Relaxed structures: Sr6As3P

In Sr6As3P, every Sr atom was replaced by Ca or Ba. Each began in the structure of Sr6As3P, and the atoms and the lattice relaxed within its symmetry.

Ca6As3P (Cm), relaxed in PBEsol (GPAW):
{"group": "Cm", "cell": {"a": 15.803, "b": 4.794, "c": 8.313, "beta": 121.71}, "sites": [["As", "2a", 0.1074, 0, 0.4434], ["As", "2a", 0.1119, 0.5, 0.9433], ["As", "2a", 0.3921, 0, 0.0563], ["Ca", "2a", 0.1628, 0.5, 0.3301], ["Ca", "2a", 0.1703, 0, 0.8363], ["Ca", "2a", 0.3332, 0, 0.6617], ["Ca", "2a", 0.3403, 0.5, 0.1785], ["Ca", "2a", 0.4978, 0.5, 0.9893], ["Ca", "2a", 0.4999, 0, 0.5076], ["P", "2a", 0.3844, 0.5, 0.5533]]}

Ca6As3P (Cm), held on the lattice of Sr6As3P, relaxed in PBEsol (GPAW):
{"group": "Cm", "cell": {"a": 16.14, "b": 5.181, "c": 8.972, "beta": 123.76}, "sites": [["As", "2a", 0.1008, 0, 0.7445], ["As", "2a", 0.1234, 0.5, 0.2968], ["As", "2a", 0.401, 0, 0.7534], ["Ca", "2a", 0.0096, 0.5, 0.4724], ["Ca", "2a", 0.1382, 0.5, 0.9713], ["Ca", "2a", 0.1829, 0, 0.5094], ["Ca", "2a", 0.32, 0, 0.9985], ["Ca", "2a", 0.3646, 0.5, 0.5259], ["Ca", "2a", 0.4879, 0.5, 0.0312], ["P", "2a", 0.3716, 0.5, 0.1965]]}
